Sr2Mn4GaSi3 (Amm2)

This crystal was built from SrMn2Ge2 (I4/mmm) by replacing 75% of the Ge by Si in an ordered pattern, then replacing Ge by Ga.

Our DFT code relaxed the cell in PBEsol, with our DFT code's soft PAW datasets, plane waves to 420 eV, Gaussian smearing of 0.1 eV. That geometry also served for the hybrid HSE06 (our DFT code) and r2SCAN (GPAW). A copy was also relaxed with the machine-learned potential PET-OMat-S.

Computing times, on virtual CPUs of a shared AMD EPYC server
Method | k-points | One run
PBEsol (our DFT code) | 6×7×7 | 2.5 min on 1 CPU
r2SCAN (GPAW) | 6×7×7 | not given
HSE06 (our DFT code) | 6×7×7 | 2.3 min on 16 CPUs
HSEsol (our DFT code) | 6×7×7 | 2.5 min on 16 CPUs
PET-OMat-S | n/a | under 1 s on 1 CPU
PBEsol+DMFT (w2dynamics) | 8×6×8 | not given
One run is the wall time to compute the 10-atom cell from scratch, at fixed geometry with those k-points, plus any analysis of its bands, orbitals and charges, which differs between methods. DMFT's k-points and times are for primitive cells, which can have fewer atoms, and one run covers its bands and all the iterations of its loop.

The formation energy's elemental references include antiferromagnetic fcc Mn. HSE06 tends to make a metal's bands too wide and its moments too large, so a GGA is often nearer to measurement. The density of states is a broadened average over interpolated bands, and can be 20% or more from the value at the Fermi level itself. Bulk Sr2Mn4GaSi3 was computed with parallel spins. At its relaxed geometry under PBEsol, the lower of two antiparallel starts ends within 15 meV per magnetic atom, so the true order is left open.

Orthorhombic, Amm2 (No. 38), with a = 5.660 Å, b = 5.659 Å, c = 10.901 Å
Mn 8f (0.258, 0.255, 0.2480)
Si 2a (0, 0, 0.6381), 2b (1/2, 0, 0.1327), 2b (1/2, 0, 0.8678)
Ga 2a (0, 0, 0.3686)
Sr 2a (0, 0, 0.0012), 2b (1/2, 0, 0.4998)

Property | Method and value
Formation energy (eV/atom) | PBEsol gives −0.264, PET-OMat-S gives −0.268
Spin moment per atom (μB) | PBEsol gives 0.80, HSE06 gives 1.45, r2SCAN gives 0.96
Volume per atom (Å³) | PBEsol gives 17.46, PET-OMat-S gives 18.34
Bulk modulus (GPa) | PET-OMat-S gives 50
Density of states at E_F (states/eV per atom) | PBEsol gives 0.57, HSE06 gives 0.29, r2SCAN gives 0.50

It has no band gap in PBEsol, and the states at the Fermi level are mainly Mn d. It has none in HSE06 or HSEsol either. Dynamical mean-field theory (PBEsol+DMFT in w2dynamics; U = 6 eV and J = 0.76 eV on Mn d) describes the paramagnet at 600 K. Such results depend on U and J. The paramagnet is a bad metal, in which d electrons of Mn scatter too strongly to form quasiparticles, so it has no mass enhancement. It has unscreened d moments of up to 2.2 μB.

At 0 K, PET-OMat-S finds no imaginary vibration in a supercell of 80 atoms.